Relaxed structures: HfRuFeGa

One point defect at a time was put into HfRuFeGa: Fe vacancy; Fe-on-Ru antisite; Hf-on-Ru antisite. The perfect cell has 32 atoms. Its lattice was held, and the atoms relaxed.

A neutral Fe vacancy in HfRuFeGa (F-43m), 32-atom cell, spin-polarized, relaxed in r2SCAN:
{"group": "F-43m", "cell": {"a": 12.283}, "sites": [["Fe", "4c", 0.25, 0.25, 0.25], ["Fe", "24f", 0, 0, 0.2533], ["Ga", "16e", 0.122, 0.122, 0.378], ["Ga", "16e", 0.1258, 0.1258, 0.8742], ["Hf", "16e", 0.1228, 0.1228, 0.1228], ["Hf", "16e", 0.1324, 0.1324, 0.6324], ["Ru", "4a", 0, 0, 0], ["Ru", "4b", 0, 0, 0.5], ["Ru", "24g", 0.0042, 0.25, 0.25]]}

A neutral Fe vacancy in HfRuFeGa (F-43m), 32-atom cell, spin-polarized, relaxed in PBEsol:
{"group": "F-43m", "cell": {"a": 12.189}, "sites": [["Fe", "4c", 0.25, 0.25, 0.25], ["Fe", "24f", 0, 0, 0.251], ["Ga", "16e", 0.1223, 0.1223, 0.3777], ["Ga", "16e", 0.124, 0.124, 0.876], ["Hf", "16e", 0.1238, 0.1238, 0.1238], ["Hf", "16e", 0.1281, 0.1281, 0.6281], ["Ru", "4a", 0, 0, 0], ["Ru", "4b", 0, 0, 0.5], ["Ru", "24g", 0.0036, 0.25, 0.25]]}

A neutral Fe-on-Ru antisite in HfRuFeGa (F-43m), 32-atom cell, spin-polarized, relaxed in r2SCAN (doubtful):
{"group": "F-43m", "cell": {"a": 12.283}, "sites": [["Fe", "4a", 0, 0, 0], ["Fe", "4c", 0.25, 0.25, 0.25], ["Fe", "4d", 0.25, 0.25, 0.75], ["Fe", "24f", 0, 0, 0.2498], ["Ga", "16e", 0.1246, 0.1246, 0.3754], ["Ga", "16e", 0.1248, 0.1248, 0.8752], ["Hf", "16e", 0.1244, 0.1244, 0.1244], ["Hf", "16e", 0.1261, 0.1261, 0.6261], ["Ru", "4b", 0, 0, 0.5], ["Ru", "24g", 0.0002, 0.25, 0.25]]}

A neutral Fe-on-Ru antisite in HfRuFeGa (F-43m), 32-atom cell, spin-polarized, relaxed in PBEsol:
{"group": "F-43m", "cell": {"a": 12.189}, "sites": [["Fe", "4a", 0, 0, 0], ["Fe", "4c", 0.25, 0.25, 0.25], ["Fe", "4d", 0.25, 0.25, 0.75], ["Fe", "24f", 0, 0, 0.249], ["Ga", "16e", 0.1237, 0.1237, 0.8763], ["Ga", "16e", 0.1249, 0.1249, 0.3751], ["Hf", "16e", 0.1232, 0.1232, 0.1232], ["Hf", "16e", 0.1252, 0.1252, 0.6252], ["Ru", "4b", 0, 0, 0.5], ["Ru", "24g", 0.0005, 0.25, 0.25]]}

A neutral Hf-on-Ru antisite in HfRuFeGa (F-43m), 32-atom cell, spin-polarized, relaxed in r2SCAN (doubtful):
{"group": "F-43m", "cell": {"a": 12.283}, "sites": [["Fe", "4c", 0.25, 0.25, 0.25], ["Fe", "4d", 0.25, 0.25, 0.75], ["Fe", "24f", 0, 0, 0.2428], ["Ga", "16e", 0.1232, 0.1232, 0.3768], ["Ga", "16e", 0.1306, 0.1306, 0.8694], ["Hf", "4a", 0, 0, 0], ["Hf", "16e", 0.1253, 0.1253, 0.6253], ["Hf", "16e", 0.1321, 0.1321, 0.1321], ["Ru", "4b", 0, 0, 0.5], ["Ru", "24g", 0.0012, 0.25, 0.75]]}

A neutral Hf-on-Ru antisite in HfRuFeGa (F-43m), 32-atom cell, spin-polarized, relaxed in PBEsol:
{"group": "F-43m", "cell": {"a": 12.189}, "sites": [["Fe", "4c", 0.25, 0.25, 0.25], ["Fe", "4d", 0.25, 0.25, 0.75], ["Fe", "24f", 0, 0, 0.2436], ["Ga", "16e", 0.123, 0.123, 0.377], ["Ga", "16e", 0.1294, 0.1294, 0.8706], ["Hf", "4a", 0, 0, 0], ["Hf", "16e", 0.1243, 0.1243, 0.6243], ["Hf", "16e", 0.131, 0.131, 0.131], ["Ru", "4b", 0, 0, 0.5], ["Ru", "24g", 0.0005, 0.25, 0.75]]}
